Monoclinic MnReB8 from first principles

This crystal was derived from MnB4 (Pnnm) by replacing 50% of the Mn by Fe in an ordered pattern, then replacing Fe by Re.

Method
The geometry is from r2SCAN (our DFT code, 500 eV cutoff) under symmetry constraints. Values from the hybrid HSE06 (our DFT code) and PBEsol (our DFT code) follow a separate relaxation.

Computing times, on virtual CPUs of a shared AMD EPYC server
Method | k-points | One run
r2SCAN (our DFT code) | 7×6×10 | 2 min on 1 CPU
PBEsol (our DFT code) | 7×6×10 | 83 s on 1 CPU
r2SCAN+SOC (VASP) | 7×6×10 | not given
SCAN (VASP) | 7×6×10 | not given
SCAN+rVV10 (VASP) | 7×6×10 | not given
HSEsol (our DFT code) | 7×6×10 | 94 s on 6 CPUs
HSE06 (our DFT code) | 7×6×10 | 3.1 min on 6 CPUs
PBEsol+DMFT (w2dynamics) | 12×8×6 | not given
One run is the wall time to compute the 10-atom cell from scratch, at fixed geometry with those k-points, plus any analysis of its bands, orbitals and charges, which differs between methods. DMFT's k-points and times are for primitive cells, which can have fewer atoms, and one run covers its bands and all the iterations of its loop.

r2SCAN tends to overstate a metal's moments. The formation energy's elemental references include antiferromagnetic fcc Mn. HSE06 tends to make a metal's bands too wide and its moments too large, so a GGA is often nearer to measurement. Bulk MnReB8 was computed with parallel spins. At its relaxed geometry under PBEsol, one antiparallel start ends within 15 meV per magnetic atom, so the true order is left open. That test may not hold for r2SCAN, which finds much larger moments.

Structure
{"space_group": "P2/m (No. 10)", "abc_angstrom": [4.776, 2.954, 5.502], "angles": [90, 90.22, 90], "sites": [["B", "2m", 0.172, 0, 0.3735], ["B", "2n", 0.6556, 0.5, 0.1349], ["B", "2m", 0.2413, 0, 0.6752], ["B", "2n", 0.2792, 0.5, 0.1875], ["Re", "1a", 0, 0, 0], ["Mn", "1h", 0.5, 0.5, 0.5]]}

Stability
At 0 K, PBEsol finds no imaginary vibration at the zone centre, though the machine-learned potential PET-OMat-S finds it unstable, with imaginary vibration in a supercell of 40 atoms (down to 59i cm⁻¹).

Properties
Property | Method and value
Formation energy (eV/atom) | r2SCAN gives −0.154, PBEsol gives −0.214
Spin moment per atom (μB) | r2SCAN gives 0.08, HSE06 gives 0.16, PBEsol gives 0.06
Volume per atom (Å³) | r2SCAN gives 7.76, PBEsol gives 7.68
Bulk modulus (GPa) | r2SCAN gives 288, PBEsol gives 291

It has no band gap in r2SCAN, and the states at the Fermi level are mainly B p and Mn d. It has none in HSEsol or HSE06 either. Dynamical mean-field theory (PBEsol+DMFT in w2dynamics; U = 6 eV and J = 0.76 eV on Mn d) describes the paramagnet at 600 K. Such results depend on U and J. The paramagnet is a metal whose quasiparticles are damped, so its mass enhancement is rough. It has a mass enhancement of 1.4 and no large unscreened d moment.